Ga3InSb4 (P3m1)

Ga3InSb4 was modelled from Ga3AlN4 (P3m1; itself made from GaN by substitution) by replacing Al by In, then replacing N by Sb.

How was it computed?
Structure relaxed by PBEsol in a DFT program. Relaxed separately: the machine-learned potential PET-MAD-S 1.6+D3(BJ) and r2SCAN.

Computing times, on virtual CPUs of a shared Intel Xeon (Granite Rapids) server
Method | k-points | One run
PBEsol | 7×7×2 | 74 s on 1 CPU
r2SCAN | 7×7×2 | 30 s on 1 CPU
PET-MAD-S 1.6+D3(BJ) | n/a | under 1 s on 1 CPU
One run is the wall time to compute the 8-atom cell from scratch, at fixed geometry with those k-points, plus any analysis of its bands, orbitals and charges, which differs between methods.

What does the calculation predict?
Property | PBEsol | PET-MAD-S 1.6+D3(BJ) | r2SCAN
Formation energy (eV/atom) | −0.081 | −0.186 | −0.204
Volume per atom (Å³) | 30.03 | 29.90 | 30.43
Bulk modulus (GPa) | 48 | 48 | 48
Highest TO phonon at Γ (cm⁻¹) | 210 | 222 | 217

It has no band gap in PBEsol.

What is known of its stability?
At 0 K, PBEsol finds no imaginary vibration at the zone centre.

Where are the atoms?
The crystal is trigonal (P3m1). Its primitive cell in fractional coordinates:
a, b, c = 4.381, 4.381, 14.451 Å; α, β, γ = 90°, 90°, 120°
Sb 0 0 0.434
Sb 0.6667 0.3333 0.1906
Sb 0 0 0.9472
Sb 0.6667 0.3333 0.6764
In 0 0 0.7526
Ga 0 0 0.2497
Ga 0.6667 0.3333 0.4931
Ga 0.6667 0.3333 0.0065

In has 4 Sb at 2.76 to 2.81 Å; Ga has 4 Sb at 2.65 to 2.67 Å.